Relaxed structures: Cd4Zn2Se5Te

One point defect at a time was put into Cd4Zn2Se5Te: Cd vacancy (site 4 of 4); Cd interstitial; H interstitial. The perfect cell has 36 atoms. Its lattice was held, and the atoms relaxed.

Cd4Zn2Se5Te (Cm), relaxed in r2SCAN:
{"group": "Cm", "cell": {"a": 15.839, "b": 4.267, "c": 10.212, "beta": 105.44}, "sites": [["Cd", "2a", 0.0588, 0.5, 0.1136], ["Cd", "2a", 0.2745, 0, 0.0526], ["Cd", "2a", 0.3883, 0.5, 0.7708], ["Cd", "2a", 0.4392, 0.5, 0.3862], ["Se", "2a", 0.1578, 0, 0.1967], ["Se", "2a", 0.2589, 0.5, 0.8953], ["Se", "2a", 0.3093, 0.5, 0.5051], ["Se", "2a", 0.4288, 0, 0.2305], ["Se", "2a", 0.4919, 0, 0.8444], ["Te", "2a", 0.1028, 0, 0.5791], ["Zn", "2a", 0.1131, 0.5, 0.7333], ["Zn", "2a", 0.2247, 0, 0.4442]]}

A neutral Cd vacancy (site 4 of 4) in Cd4Zn2Se5Te (Cm), 36-atom cell, relaxed in r2SCAN:
35
Lattice="-7.9193 -6.4012 0.0092 7.9193 -6.4012 -0.0092 -2.7072 0 9.8468" pbc="T T T"
Cd -3.702 -6.401 0.511
Cd 4.302 -8.533 0.6
Cd 4.302 -4.269 0.6
Cd 0.663 -6.401 1.135
Cd 0.521 -10.67 1.177
Cd 0.521 -2.132 1.177
Se 1.976 -8.558 1.926
Se -5.945 -6.401 1.914
Se 1.976 -4.244 1.926
Se -1.74 -6.401 2.277
Se -1.758 -10.879 2.435
Se -1.758 -1.923 2.435
Cd -2.016 -8.623 3.719
Cd -2.016 -4.18 3.719
Zn 2.41 -8.45 4.374
Zn -5.613 -6.401 4.365
Zn 2.41 -4.352 4.374
Se 3.666 -6.401 4.885
Se -4.401 -8.539 4.954
Se -4.401 -4.264 4.954
Te -7.979 -6.401 5.585
Te 0.055 -8.524 5.685
Te 0.055 -4.278 5.685
Zn -0.213 -10.704 7.202
Zn -0.213 -2.098 7.202
Zn -0.205 -6.401 7.263
Cd 4.033 -6.401 7.483
Cd -3.846 -8.554 7.559
Cd -3.846 -4.248 7.559
Se -2.42 -10.684 8.33
Se -2.428 -6.401 8.322
Se -2.42 -2.119 8.33
Se -6.241 -8.548 8.804
Se 1.683 -6.401 8.828
Se -6.241 -4.255 8.804

A neutral Cd vacancy (site 4 of 4) in Cd4Zn2Se5Te (Cm), 36-atom cell, relaxed in PBEsol:
35
Lattice="-7.8559 -6.3515 0.0112 7.8559 -6.3515 -0.0112 -2.6881 0 9.7643" pbc="T T T"
Cd -3.669 -6.351 0.508
Cd 4.279 -8.471 0.601
Cd 4.279 -4.232 0.601
Cd 0.658 -6.351 1.123
Cd 0.501 -10.589 1.172
Cd 0.501 -2.114 1.172
Se 1.959 -8.496 1.904
Se -5.902 -6.351 1.892
Se 1.959 -4.207 1.904
Se -1.723 -6.351 2.266
Se -1.748 -10.836 2.451
Se -1.748 -1.867 2.451
Cd -1.998 -8.564 3.686
Cd -1.998 -4.139 3.686
Zn 2.393 -8.377 4.341
Zn -5.587 -6.351 4.337
Zn 2.393 -4.326 4.341
Se 3.681 -6.351 4.82
Se -4.367 -8.472 4.909
Se -4.367 -4.231 4.909
Te -7.965 -6.351 5.497
Te 0.054 -8.459 5.635
Te 0.054 -4.244 5.635
Zn -0.211 -10.636 7.132
Zn -0.211 -2.067 7.132
Zn -0.204 -6.351 7.203
Cd 3.998 -6.351 7.41
Cd -3.816 -8.491 7.493
Cd -3.816 -4.212 7.493
Se -2.406 -10.604 8.263
Se -2.415 -6.351 8.252
Se -2.406 -2.099 8.263
Se -6.188 -8.483 8.732
Se -6.188 -4.22 8.732
Se 1.678 -6.351 8.757

A neutral Cd interstitial in Cd4Zn2Se5Te (Cm), 36-atom cell, relaxed in r2SCAN:
37
Lattice="-7.9193 -6.4012 0.0092 7.9193 -6.4012 -0.0092 -2.7072 0 9.8468" pbc="T T T"
Cd 4.223 -8.522 0.416
Cd -3.67 -6.401 0.404
Cd 4.223 -4.28 0.416
Cd 0.693 -10.684 1.025
Cd 0.693 -2.119 1.025
Cd 0.673 -6.401 1.144
Se 2.005 -8.543 1.844
Se 2.005 -4.259 1.844
Se -5.88 -6.401 1.875
Se -1.703 -10.709 2.139
Se -1.703 -2.093 2.139
Se -1.731 -6.401 2.163
Cd -2.029 -8.613 3.649
Cd -2.029 -4.19 3.649
Cd 5.955 -6.401 3.716
Zn 2.327 -8.423 4.272
Zn -5.469 -6.401 4.315
Zn 2.327 -4.379 4.272
Se -4.455 -8.71 4.868
Se 3.581 -6.401 4.888
Se -4.455 -4.093 4.868
Cd -2.63 -6.401 5.478
Te 0.058 -8.53 5.607
Te -7.798 -6.401 5.612
Te 0.058 -4.273 5.607
Zn -0.155 -10.672 7.115
Zn -0.155 -2.13 7.115
Zn -0.184 -6.401 7.181
Cd -3.842 -8.566 7.511
Cd 4.106 -6.401 7.5
Cd -3.842 -4.236 7.511
Se -2.367 -10.675 8.226
Se -2.367 -2.128 8.226
Se -2.402 -6.401 8.386
Se -6.221 -8.547 8.728
Se 1.714 -6.401 8.71
Se -6.221 -4.256 8.728

A neutral Cd interstitial in Cd4Zn2Se5Te (Cm), 36-atom cell, relaxed in PBEsol:
37
Lattice="-7.8559 -6.3515 0.0112 7.8559 -6.3515 -0.0112 -2.6881 0 9.7643" pbc="T T T"
Cd 4.19 -8.455 0.403
Cd -3.633 -6.351 0.406
Cd 4.19 -4.248 0.403
Cd 0.686 -10.603 1.01
Cd 0.686 -2.1 1.01
Cd 0.658 -6.351 1.159
Se 1.99 -8.481 1.821
Se 1.99 -4.222 1.821
Se -5.833 -6.351 1.854
Se -1.69 -10.632 2.117
Se -1.69 -2.071 2.117
Se -1.727 -6.351 2.176
Cd -2.013 -8.562 3.625
Cd -2.013 -4.141 3.625
Cd 5.91 -6.351 3.684
Zn 2.308 -8.357 4.232
Zn 2.308 -4.346 4.232
Zn -5.416 -6.351 4.28
Se -4.416 -8.632 4.83
Se 3.557 -6.351 4.847
Se -4.416 -4.071 4.83
Cd -2.601 -6.351 5.437
Te 0.054 -8.463 5.556
Te -7.733 -6.351 5.561
Te 0.054 -4.24 5.556
Zn -0.158 -10.593 7.055
Zn -0.208 -6.351 7.117
Zn -0.158 -2.11 7.055
Cd -3.806 -8.485 7.446
Cd 4.069 -6.351 7.439
Cd -3.806 -4.218 7.446
Se -2.358 -10.589 8.154
Se -2.358 -2.114 8.154
Se -2.395 -6.351 8.336
Se 1.693 -6.351 8.627
Se -6.167 -8.478 8.655
Se -6.167 -4.225 8.655

A neutral H interstitial in Cd4Zn2Se5Te (Cm), 36-atom cell, relaxed in r2SCAN:
37
Lattice="-7.9193 -6.4012 0.0092 7.9193 -6.4012 -0.0092 -2.7072 0 9.8468" pbc="T T T"
Cd 4.329 -8.521 0.439
Cd -3.776 -6.365 0.516
Cd 4.181 -4.221 0.492
Cd 0.376 -6.025 0.919
Cd 0.529 -10.751 1.058
Cd 0.644 -2.095 1.11
H 1.425 -7.59 1.558
Se 1.978 -4.212 1.944
Se -5.979 -6.379 1.961
Se 2.183 -8.862 2.051
Se -1.788 -10.624 2.262
Se -1.836 -6.342 2.281
Se -1.726 -2.094 2.275
Cd -2.03 -8.493 3.795
Cd 5.89 -6.361 3.784
Cd -2.041 -4.212 3.815
Zn -5.59 -6.386 4.392
Zn 2.33 -4.224 4.378
Zn 2.38 -8.511 4.51
Se -4.407 -8.508 4.955
Se 3.515 -6.36 4.964
Se -4.409 -4.258 4.978
Te 0.036 -8.497 5.692
Te -7.89 -6.367 5.704
Te 0.043 -4.218 5.691
Zn -0.217 -10.635 7.204
Zn -0.203 -6.354 7.188
Zn -0.234 -2.093 7.216
Cd -3.925 -8.51 7.567
Cd 4.041 -6.364 7.58
Cd -3.878 -4.215 7.557
Se -2.461 -6.367 8.175
Se -2.443 -10.621 8.284
Se -2.444 -2.095 8.317
Se -6.283 -8.491 8.81
Se 1.644 -6.363 8.803
Se -6.258 -4.26 8.786

A neutral H interstitial in Cd4Zn2Se5Te (Cm), 36-atom cell, relaxed in PBEsol:
37
Lattice="-7.8559 -6.3515 0.0112 7.8559 -6.3515 -0.0112 -2.6881 0 9.7643" pbc="T T T"
Cd 4.298 -8.46 0.438
Cd -3.741 -6.322 0.513
Cd 4.15 -4.196 0.485
Cd 0.333 -5.925 0.891
Cd 0.52 -10.656 1.043
Cd 0.644 -2.076 1.099
H 1.436 -7.481 1.535
Se -5.931 -6.318 1.938
Se 1.962 -4.186 1.925
Se 2.152 -8.768 2.023
Se -1.777 -10.55 2.248
Se -1.82 -6.308 2.272
Se -1.706 -2.086 2.261
Cd -2.01 -8.446 3.774
Cd 5.846 -6.32 3.754
Cd -2.022 -4.186 3.785
Zn 2.311 -4.197 4.349
Zn -5.546 -6.336 4.354
Zn 2.358 -8.432 4.473
Se -4.374 -8.442 4.909
Se 3.493 -6.307 4.927
Se -4.378 -4.221 4.924
Te 0.038 -4.189 5.647
Te 0.033 -8.434 5.651
Te -7.826 -6.321 5.66
Zn -0.218 -10.557 7.148
Zn -0.201 -6.307 7.135
Zn -0.239 -2.08 7.158
Cd -3.903 -8.455 7.5
Cd 4.012 -6.321 7.52
Cd -3.85 -4.183 7.485
Se -2.451 -6.327 8.104
Se -2.431 -10.541 8.211
Se -2.432 -2.086 8.25
Se -6.234 -8.431 8.74
Se 1.639 -6.319 8.73
Se -6.202 -4.232 8.716
